Relaxed structures: TiV2NbO8

A uniaxial stress strained TiV2NbO8 along [001]. Positive strain is tensile. Indices refer to the conventional cell of the ordered crystal (Pm). The atoms and the rest of the lattice relaxed, so that the only stress is the imposed one.

TiV2NbO8 (Pm), spin-polarized, relaxed in PBEsol (Quantum ESPRESSO):
{"group": "Pm", "cell": {"a": 5.851, "b": 3.842, "c": 8.761, "beta": 90.44}, "sites": [["Nb", "1b", 0.023, 0.5, 0.8656], ["O", "1a", 0.2262, 0, 0.2493], ["O", "1a", 0.5031, 0, 0.5862], ["O", "1a", 0.7257, 0, 0.2584], ["O", "1a", 0.9996, 0, 0.9169], ["O", "1b", 0.311, 0.5, 0.7828], ["O", "1b", 0.4661, 0.5, 0.4122], ["O", "1b", 0.8118, 0.5, 0.7069], ["O", "1b", 0.9643, 0.5, 0.0878], ["Ti", "1b", 0.5211, 0.5, 0.6234], ["V", "1a", 0.4755, 0, 0.3668], ["V", "1a", 0.9727, 0, 0.1437]]}

TiV2NbO8 (Pm), -3% uniaxial strain along [001], spin-polarized, relaxed in PBEsol (Quantum ESPRESSO):
{"group": "Pm", "cell": {"a": 5.961, "b": 3.866, "c": 8.497, "beta": 90.52}, "sites": [["Nb", "1b", 0.0242, 0.5, 0.8644], ["O", "1a", 0.0006, 0, 0.9144], ["O", "1a", 0.2232, 0, 0.2521], ["O", "1a", 0.5049, 0, 0.5893], ["O", "1a", 0.7229, 0, 0.2563], ["O", "1b", 0.3098, 0.5, 0.7841], ["O", "1b", 0.4672, 0.5, 0.4088], ["O", "1b", 0.8124, 0.5, 0.7037], ["O", "1b", 0.9648, 0.5, 0.0912], ["Ti", "1b", 0.5228, 0.5, 0.6246], ["V", "1a", 0.4752, 0, 0.3657], ["V", "1a", 0.972, 0, 0.1454]]}

TiV2NbO8 (Pm), -1.5% uniaxial strain along [001], spin-polarized, relaxed in PBEsol (Quantum ESPRESSO):
{"group": "Pm", "cell": {"a": 5.904, "b": 3.854, "c": 8.628, "beta": 90.49}, "sites": [["Nb", "1b", 0.0239, 0.5, 0.865], ["O", "1a", 0.0004, 0, 0.9156], ["O", "1a", 0.2244, 0, 0.2505], ["O", "1a", 0.5041, 0, 0.5878], ["O", "1a", 0.724, 0, 0.2575], ["O", "1b", 0.311, 0.5, 0.7837], ["O", "1b", 0.4663, 0.5, 0.4106], ["O", "1b", 0.8126, 0.5, 0.7051], ["O", "1b", 0.9641, 0.5, 0.0893], ["Ti", "1b", 0.5222, 0.5, 0.624], ["V", "1a", 0.4751, 0, 0.3664], ["V", "1a", 0.972, 0, 0.1444]]}

TiV2NbO8 (Pm), +1.5% uniaxial strain along [001], spin-polarized, relaxed in PBEsol (Quantum ESPRESSO):
{"group": "Pm", "cell": {"a": 5.802, "b": 3.83, "c": 8.891, "beta": 90.39}, "sites": [["Nb", "1b", 0.0221, 0.5, 0.8662], ["O", "1a", 0.0001, 0, 0.9183], ["O", "1a", 0.2273, 0, 0.249], ["O", "1a", 0.5028, 0, 0.5846], ["O", "1a", 0.7268, 0, 0.2584], ["O", "1b", 0.31, 0.5, 0.7809], ["O", "1b", 0.4668, 0.5, 0.4134], ["O", "1b", 0.8097, 0.5, 0.7098], ["O", "1b", 0.9651, 0.5, 0.0867], ["Ti", "1b", 0.5199, 0.5, 0.6226], ["V", "1a", 0.4761, 0, 0.3672], ["V", "1a", 0.9735, 0, 0.143]]}

TiV2NbO8 (Pm), +3% uniaxial strain along [001], spin-polarized, relaxed in PBEsol (Quantum ESPRESSO):
{"group": "Pm", "cell": {"a": 5.762, "b": 3.819, "c": 9.022, "beta": 90.35}, "sites": [["Nb", "1b", 0.0203, 0.5, 0.8668], ["O", "1a", 0.2294, 0, 0.2488], ["O", "1a", 0.5014, 0, 0.5826], ["O", "1a", 0.729, 0, 0.2584], ["O", "1a", 0.9988, 0, 0.92], ["O", "1b", 0.3073, 0.5, 0.7789], ["O", "1b", 0.4687, 0.5, 0.4144], ["O", "1b", 0.8065, 0.5, 0.7127], ["O", "1b", 0.9675, 0.5, 0.0856], ["Ti", "1b", 0.5181, 0.5, 0.622], ["V", "1a", 0.4776, 0, 0.367], ["V", "1a", 0.9753, 0, 0.1429]]}

TiV2NbO8 (Pm), +3% uniaxial strain along [001], other dimensions held, spin-polarized, relaxed in PBEsol (Quantum ESPRESSO) (doubtful: a control may not isolate what it is meant to, or may not be quite as described):
{"group": "Pm", "cell": {"a": 5.854, "b": 3.843, "c": 9.022, "beta": 90.48}, "sites": [["Nb", "1b", 0.0052, 0.5, 0.8692], ["O", "1a", 0.2452, 0, 0.2536], ["O", "1a", 0.4967, 0, 0.5791], ["O", "1a", 0.7449, 0, 0.254], ["O", "1a", 0.9987, 0, 0.9232], ["O", "1b", 0.264, 0.5, 0.7547], ["O", "1b", 0.4966, 0.5, 0.4101], ["O", "1b", 0.7633, 0.5, 0.7366], ["O", "1b", 0.993, 0.5, 0.0899], ["Ti", "1b", 0.5028, 0.5, 0.6195], ["V", "1a", 0.4961, 0, 0.3644], ["V", "1a", 0.9936, 0, 0.1458]]}
